Relaxed structures: TaSSe

In a sheet of TaSSe, one S atom in 12 was replaced by P, Cl or As. All runs used one cell of 36 atoms, in which the atoms and the in-plane lattice relaxed.

A sheet of TaSSe, relaxed in PBEsol:
36
Lattice="5.859 10.1607 0 -11.7179 0 0 0 0 16.3634" pbc="T T F"
Se -9.774 0 6.507
Se -3.916 0 6.507
Se -3.916 3.387 6.507
Se 1.943 3.387 6.507
Se -3.916 6.774 6.507
Se 1.943 6.774 6.507
S -6.824 1.693 6.678
S -0.965 1.693 6.678
S -6.824 5.08 6.678
S -0.965 5.08 6.678
S -6.824 8.467 6.678
S -0.965 8.467 6.678
Ta -5.894 0 8.187
Ta -0.035 0 8.187
Ta -8.753 1.693 8.176
Ta -2.894 1.693 8.176
Ta -5.894 3.387 8.187
Ta -0.035 3.387 8.187
Ta -8.753 5.08 8.176
Ta -2.894 5.08 8.176
Ta -5.894 6.774 8.187
Ta -0.035 6.774 8.187
Ta -2.894 8.467 8.176
Ta 2.965 8.467 8.176
S -7.824 0 9.686
S -1.965 0 9.686
S -7.824 3.387 9.686
S -1.965 3.387 9.686
S -1.965 6.774 9.686
S 3.894 6.774 9.686
Se -10.732 1.693 9.856
Se -4.873 1.693 9.856
Se -4.873 5.08 9.856
Se 0.986 5.08 9.856
Se -4.873 8.467 9.856
Se 0.986 8.467 9.856

P substituting for S in a sheet of TaSSe, 1 in 12, relaxed in PBEsol:
36
Lattice="5.8619 10.179 0 -11.7237 0 0 0 0 16.3634" pbc="T T F"
Se -3.908 0.003 6.508
Se -3.908 3.39 6.508
Se 1.951 3.399 6.507
Se -3.919 6.783 6.523
Se 1.942 6.789 6.523
Se -3.911 10.173 6.507
P -6.823 1.697 6.613
S -0.955 1.697 6.67
S -6.831 5.101 6.686
S -0.962 5.08 6.69
S -6.824 8.492 6.69
S -0.969 8.471 6.686
Ta -5.928 0.038 8.16
Ta -0.024 0.019 8.194
Ta -8.718 1.697 8.166
Ta -2.879 1.697 8.171
Ta -5.928 3.355 8.16
Ta -0.024 3.374 8.194
Ta -8.761 5.085 8.182
Ta -2.898 5.082 8.186
Ta -5.912 6.801 8.195
Ta -0.05 6.771 8.195
Ta -2.899 8.487 8.182
Ta 2.964 8.49 8.186
S -1.96 0.005 9.686
S -7.827 3.395 9.695
S -1.96 3.388 9.686
S -1.975 6.783 9.691
S 3.887 6.789 9.691
S -1.965 10.177 9.695
Se -4.871 1.697 9.846
Se -4.89 5.072 9.841
Se 0.972 8.5 9.841
Se -10.715 1.697 9.863
Se 0.984 5.088 9.862
Se -4.878 8.484 9.862

Cl substituting for S in a sheet of TaSSe, 1 in 12, relaxed in PBEsol:
36
Lattice="5.8812 10.2037 0 -11.7624 0 0 0 0 16.3634" pbc="T T F"
Se -3.897 0.006 6.54
Se -3.897 3.396 6.54
Se 1.937 3.436 6.51
S -0.969 5.103 6.502
Se -3.951 6.756 6.544
Se 1.93 6.849 6.544
S -6.851 8.502 6.502
Se -3.944 10.169 6.51
S -0.909 1.701 6.738
S -6.874 5.157 6.663
S -0.993 8.448 6.663
Cl -6.858 1.701 6.849
Ta -9.136 1.701 8.217
Ta -2.775 1.701 8.213
Ta -0.085 3.58 8.175
Ta -5.767 3.711 8.236
Ta -2.725 5.073 8.168
Ta 2.927 5.218 8.176
Ta -0.149 6.665 8.177
Ta -6.03 6.94 8.177
Ta -2.954 8.387 8.176
Ta 3.156 8.532 8.168
Ta 0.114 9.894 8.236
Ta -5.966 10.025 8.175
S -7.845 0.025 9.51
S -7.845 3.377 9.51
Se -4.933 1.701 9.689
S -1.967 0.001 9.755
S -1.967 3.4 9.755
S -1.979 6.805 9.752
S 3.902 6.8 9.752
Se 0.841 1.701 9.867
Se 1.004 5.107 9.908
Se -4.824 5.232 9.869
Se 1.057 8.373 9.869
Se -4.878 8.497 9.908

As substituting for S in a sheet of TaSSe, 1 in 12, relaxed in PBEsol:
36
Lattice="5.8594 10.1767 0 -11.7188 0 0 0 0 16.3634" pbc="T T F"
As -6.826 1.696 6.431
Se -3.907 0.023 6.503
Se -3.907 3.369 6.503
Se 1.964 3.412 6.509
Se -3.93 6.755 6.527
Se 1.929 6.814 6.527
Se -3.895 10.157 6.509
S -0.923 1.696 6.703
S -6.85 5.079 6.674
S -0.96 5.092 6.707
S -6.82 8.477 6.707
S -0.991 8.49 6.674
Ta -5.919 0.035 8.183
Ta -8.726 1.696 8.185
Ta -2.838 1.696 8.177
Ta -5.919 3.357 8.183
Ta 0.025 3.418 8.195
Ta -2.904 5.015 8.187
Ta 2.941 5.154 8.184
Ta -5.943 6.727 8.196
Ta -0.084 6.842 8.196
Ta -2.918 8.415 8.184
Ta 2.956 8.554 8.187
Ta -5.834 10.151 8.195
S -1.932 0.011 9.702
S -7.837 3.409 9.671
S -1.932 3.381 9.702
S -1.987 6.754 9.703
S 3.873 6.815 9.703
S -1.977 10.16 9.671
Se -4.864 1.696 9.846
Se -10.707 1.696 9.86
Se -4.891 5.06 9.859
Se 0.976 5.116 9.868
Se -4.883 8.453 9.868
Se 0.968 8.509 9.859
